Relaxed structures: WMo3O12

A uniaxial stress strained a sheet of WMo3O12 in its plane, at right angles to a shortest lattice vector. Positive strain is tensile. The atoms and the rest of the lattice relaxed, so that the only stress is the imposed one.

A sheet of WMo3O12, relaxed in r2SCAN (VASP):
16
Lattice="7.4488 0 0 0 3.7549 0 0 0 19.3576" pbc="T T F"
O 0 0 6.493
O 3.724 0 6.491
Mo 0 0 8.156
W 3.724 0 8.185
O 0 1.877 8.454
O 3.724 1.877 8.488
O 1.854 0 8.701
O 5.594 0 8.701
O 0 0 10.699
O 3.724 0 10.652
O 1.864 1.877 10.913
O 5.585 1.877 10.913
Mo 1.863 0 11.204
Mo 5.586 0 11.204
O 1.887 0 12.869
O 5.562 0 12.869

A sheet of WMo3O12, +0.5% uniaxial strain in its plane, at right angles to a shortest lattice vector, relaxed in r2SCAN (VASP):
16
Lattice="7.4856 0 0 0 3.7531 0 0 0 19.3576" pbc="T T F"
O 0 0 6.504
O 3.743 0 6.499
Mo 0 0 8.167
W 3.743 0 8.194
O 0 1.877 8.467
O 3.743 1.877 8.499
O 1.865 0 8.698
O 5.621 0 8.698
O 0 0 10.7
O 3.743 0 10.657
O 1.873 1.877 10.902
O 5.613 1.877 10.902
Mo 1.871 0 11.194
Mo 5.615 0 11.194
O 1.893 0 12.86
O 5.593 0 12.86

A sheet of WMo3O12, +0.5% uniaxial strain in its plane, at right angles to a shortest lattice vector, relaxed in PBEsol (Quantum ESPRESSO):
16
Lattice="7.4776 0 0 0 3.7483 0 0 0 19.3576" pbc="T T F"
O 0 0 6.522
O 3.739 0 6.51
Mo 0 0 8.188
W 3.739 0 8.209
O 0 1.874 8.478
O 3.739 1.874 8.511
O 1.862 0 8.708
O 5.615 0 8.708
O 0 0 10.687
O 3.739 0 10.653
O 1.87 1.874 10.891
O 5.608 1.874 10.891
Mo 1.868 0 11.175
Mo 5.609 0 11.175
O 1.886 0 12.844
O 5.591 0 12.844

A sheet of WMo3O12, +1% uniaxial strain in its plane, at right angles to a shortest lattice vector, relaxed in r2SCAN (VASP):
16
Lattice="7.5228 0 0 0 3.7514 0 0 0 19.3576" pbc="T T F"
O 0 0 6.517
O 3.761 0 6.508
Mo 0 0 8.179
W 3.761 0 8.203
O 0 1.876 8.481
O 3.761 1.876 8.509
O 1.875 0 8.696
O 5.648 0 8.696
O 0 0 10.701
O 3.761 0 10.659
O 1.882 1.876 10.89
O 5.641 1.876 10.89
Mo 1.88 0 11.184
Mo 5.643 0 11.184
O 1.902 0 12.849
O 5.621 0 12.849

A sheet of WMo3O12, +1% uniaxial strain in its plane, at right angles to a shortest lattice vector, relaxed in PBEsol (Quantum ESPRESSO):
16
Lattice="7.5148 0 0 0 3.7467 0 0 0 19.3576" pbc="T T F"
O 0 0 6.534
O 3.757 0 6.519
Mo 0 0 8.2
W 3.757 0 8.218
O 0 1.873 8.492
O 3.757 1.873 8.522
O 1.872 0 8.705
O 5.642 0 8.705
O 0 0 10.687
O 3.757 0 10.656
O 1.879 1.873 10.879
O 5.636 1.873 10.879
Mo 1.877 0 11.165
Mo 5.637 0 11.165
O 1.894 0 12.833
O 5.62 0 12.833

A sheet of WMo3O12, +2% uniaxial strain in its plane, at right angles to a shortest lattice vector, relaxed in r2SCAN (VASP):
16
Lattice="7.5973 0 0 0 3.7482 0 0 0 19.3576" pbc="T T F"
O 0 0 6.538
O 3.799 0 6.525
Mo 0 0 8.2
W 3.799 0 8.219
O 0 1.874 8.505
O 3.799 1.874 8.528
O 1.895 0 8.691
O 5.702 0 8.691
O 0 0 10.703
O 3.799 0 10.665
O 1.9 1.874 10.868
O 5.698 1.874 10.868
Mo 1.898 0 11.165
Mo 5.699 0 11.165
O 1.918 0 12.83
O 5.679 0 12.83

A sheet of WMo3O12, +2% uniaxial strain in its plane, at right angles to a shortest lattice vector, relaxed in PBEsol (Quantum ESPRESSO):
16
Lattice="7.5892 0 0 0 3.7436 0 0 0 19.3576" pbc="T T F"
O 3.795 0 6.536
O 0 0 6.556
Mo 0 0 8.222
W 3.795 0 8.235
O 0 1.872 8.517
O 3.795 1.872 8.543
O 1.893 0 8.7
O 5.697 0 8.7
O 0 0 10.69
O 3.795 0 10.662
O 1.897 1.872 10.857
O 5.692 1.872 10.857
Mo 1.896 0 11.145
Mo 5.694 0 11.145
O 1.911 0 12.814
O 5.678 0 12.814

A sheet of WMo3O12, +2% uniaxial strain in its plane, at right angles to a shortest lattice vector, other dimensions held, relaxed in r2SCAN (VASP):
16
Lattice="7.5973 0 0 0 3.7548 0 0 0 19.3576" pbc="T T F"
O 0 0 6.539
O 3.799 0 6.526
Mo 0 0 8.201
W 3.799 0 8.22
O 0 1.877 8.501
O 3.799 1.877 8.524
O 1.895 0 8.694
O 5.702 0 8.694
O 0 0 10.702
O 3.799 0 10.662
O 1.9 1.877 10.872
O 5.698 1.877 10.872
Mo 1.898 0 11.164
Mo 5.699 0 11.164
O 1.92 0 12.829
O 5.677 0 12.829

A sheet of WMo3O12, +2% uniaxial strain in its plane, at right angles to a shortest lattice vector, other dimensions held, relaxed in PBEsol (Quantum ESPRESSO):
16
Lattice="7.5892 0 0 0 3.7497 0 0 0 19.3576" pbc="T T F"
O 3.795 0 6.538
O 0 0 6.557
Mo 0 0 8.223
W 3.795 0 8.237
O 0 1.875 8.514
O 3.795 1.875 8.539
O 1.893 0 8.702
O 5.697 0 8.702
O 0 0 10.688
O 3.795 0 10.66
O 1.897 1.875 10.86
O 5.692 1.875 10.86
Mo 1.896 0 11.144
Mo 5.694 0 11.144
O 1.911 0 12.812
O 5.678 0 12.812
